Relaxed structures: MgCdSn2O6

Shear strain was applied to MgCdSn2O6 between [11-20] and [0001]. The strain is the decrease of the right angle between them, in hundredths of a radian. Only the atoms relaxed in the strained cells.

MgCdSn2O6 (R3), +1.8% shear strain between [11-20] and [0001], relaxed in PBE (VASP):
10
Lattice="-0.0439 -4.8821 3.1496 -2.7715 -4.9067 -1.5748 2.6837 -4.8576 -1.5748" pbc="T T T"
O 0.886 -6.103 -1.901
O -1.091 -8.457 -1.565
O 1.797 -8.425 -0.111
Sn -0.111 -12.462 0
Mg -0.075 -9.412 0
Cd -0.061 -5.424 -0.001
Sn -0.019 -2.244 0.001
O -2.178 -6.141 0.126
O -0.904 -8.461 1.677
O 1.097 -6.103 1.775

MgCdSn2O6 (R3), +3.6% shear strain between [11-20] and [0001], relaxed in PBE (VASP):
10
Lattice="-0.0879 -4.8821 3.1496 -2.8155 -4.9312 -1.5748 2.6397 -4.833 -1.5748" pbc="T T T"
O 0.821 -6.091 -1.906
O -1.153 -8.465 -1.568
O 1.726 -8.402 -0.111
Sn -0.223 -12.461 0
Mg -0.149 -9.408 -0.001
Cd -0.122 -5.428 -0.002
Sn -0.038 -2.245 0.001
O -2.238 -6.167 0.127
O -0.97 -8.473 1.681
O 1.028 -6.091 1.778

MgCdSn2O6 (R3), +5.4% shear strain between [11-20] and [0001], relaxed in PBE (VASP):
10
Lattice="-0.1318 -4.8821 3.1496 -2.8594 -4.9558 -1.5748 2.5958 -4.8085 -1.5748" pbc="T T T"
O 0.756 -6.079 -1.91
O -1.213 -8.473 -1.57
O 1.655 -8.378 -0.112
Sn -0.334 -12.459 0
Mg -0.221 -9.402 -0.001
Cd -0.184 -5.434 -0.004
Sn -0.058 -2.247 0.002
O -2.299 -6.193 0.129
O -1.036 -8.486 1.686
O 0.956 -6.08 1.781
